Tetragonal RuPb2 from first principles

RuPb2 was modelled from RuSn2 (I4/mcm) by replacing Sn by Pb.

How was it computed?
r2SCAN: meta-GGA DFT (our DFT code), gave the structure
HSE06: hybrid DFT (our DFT code), relaxed for itself
PBEsol: plane-wave DFT (our DFT code), relaxed for itself
SevenNet-l3i5: machine-learned potential, relaxed for itself

Computing times, on virtual CPUs of a shared AMD EPYC server
Method | k-points | One run
r2SCAN (our DFT code) | 8×8×8 | 40 s on 1 CPU
r2SCAN (VASP) | 8×8×8 | not given
PBEsol (our DFT code) | 8×8×8 | 27 s on 1 CPU
r2SCAN+SOC (our DFT code) | 8×8×8 | 51 s on 2 CPUs
r2SCAN-L (VASP) | 8×8×8 | not given
HSE06 (our DFT code) | 7×7×7 | 34 s on 6 CPUs
SevenNet-l3i5 | n/a | under 1 s on 1 CPU
PBEsol+DMFT (w2dynamics) | 8×8×8 | not given
One run is the wall time to compute the 6-atom cell from scratch, at fixed geometry with those k-points, plus any analysis of its bands, orbitals and charges, which differs between methods. DMFT's k-points and times are for primitive cells, which can have fewer atoms, and one run covers its bands and all the iterations of its loop.

HSE06 tends to make a metal's bands too wide and its moments too large, so a GGA is often nearer to measurement. The density of states is a broadened average over interpolated bands, and can be 20% or more from the value at the Fermi level itself.

Where are the atoms?
{"space_group": "I4/mcm (No. 140)", "abc_angstrom": [6.642, 6.642, 5.931], "angles": [90, 90, 90], "sites": [["Ru", "4a", 0, 0, 0.25], ["Pb", "8h", 0.3336, 0.1664, 0]]}

What is known of its stability?
At 0 K, r2SCAN finds no imaginary vibration at the zone centre. In r2SCAN it is unstable against its elements.

What does the calculation predict?
Property | r2SCAN | HSE06 | PBEsol | SevenNet-l3i5
Formation energy (eV/atom) | 0.222 | 0.194 | 0.246 | 0.163
Volume per atom (Å³) | 21.80 | 21.38 | 21.29 | 22.62
Bulk modulus (GPa) | n/a | 104 | 107 | 84
Density of states within 0.4 eV of E_F (states/eV per atom) | 0.82 | 0.55 | 0.87 | n/a
Shear modulus (GPa) | n/a | 46 | 47 | 17
Debye temperature from elasticity (K) | n/a | 222 | 225 | 136

It has no band gap in r2SCAN, and the states at the Fermi level are mainly Ru d. It has none in HSE06 either. Dynamical mean-field theory (PBEsol+DMFT in w2dynamics; U = 4.7 eV and J = 0.62 eV on Ru d) describes the paramagnet at 600 K. Such results depend on U and J. The paramagnet is a Fermi liquid. It has a mass enhancement of 1.2 and no large unscreened d moment.